Relaxed structures: CsRbRuCl4Br2

In CsRbRuCl4Br2, every Ru atom was replaced by Rh, Os, Ir or Pt. Each began in the structure of CsRbRuCl4Br2, and the atoms and the lattice relaxed within its symmetry.

CsRbRhCl4Br2 (I-4m2), spin-polarized, relaxed in r2SCAN:
{"group": "I-4m2", "cell": {"a": 7.458, "c": 9.681}, "sites": [["Br", "4e", 0, 0, 0.2544], ["Cl", "8g", 0.2224, 0.2224, 0], ["Cs", "2c", 0, 0.5, 0.25], ["Rb", "2d", 0, 0.5, 0.75], ["Rh", "2a", 0, 0, 0]]}

CsRbOsCl4Br2 (I-4m2), spin-polarized, relaxed in r2SCAN:
{"group": "I-4m2", "cell": {"a": 7.349, "c": 10.218}, "sites": [["Br", "4e", 0, 0, 0.2451], ["Cl", "8g", 0.2253, 0.2253, 0], ["Cs", "2c", 0, 0.5, 0.25], ["Os", "2a", 0, 0, 0], ["Rb", "2d", 0, 0.5, 0.75]]}

CsRbPtCl4Br2 (I-4m2), relaxed in r2SCAN:
{"group": "I-4m2", "cell": {"a": 7.41, "c": 10.092}, "sites": [["Br", "4e", 0, 0, 0.2466], ["Cl", "8g", 0.2233, 0.2233, 0], ["Cs", "2c", 0, 0.5, 0.25], ["Pt", "2a", 0, 0, 0], ["Rb", "2d", 0, 0.5, 0.75]]}

CsRbPtCl4Br2 (I-4m2), relaxed in HSEsol:
{"group": "I-4m2", "cell": {"a": 7.322, "c": 10.002}, "sites": [["Br", "4e", 0, 0, 0.2452], ["Cl", "8g", 0.2229, 0.2229, 0], ["Cs", "2c", 0, 0.5, 0.25], ["Pt", "2a", 0, 0, 0], ["Rb", "2d", 0, 0.5, 0.75]]}

CsRbPtCl4Br2 (I-4m2), relaxed in HSE06:
{"group": "I-4m2", "cell": {"a": 7.51, "c": 10.297}, "sites": [["Br", "4e", 0, 0, 0.2401], ["Cl", "8g", 0.219, 0.219, 0], ["Cs", "2c", 0, 0.5, 0.25], ["Pt", "2a", 0, 0, 0], ["Rb", "2d", 0, 0.5, 0.75]]}
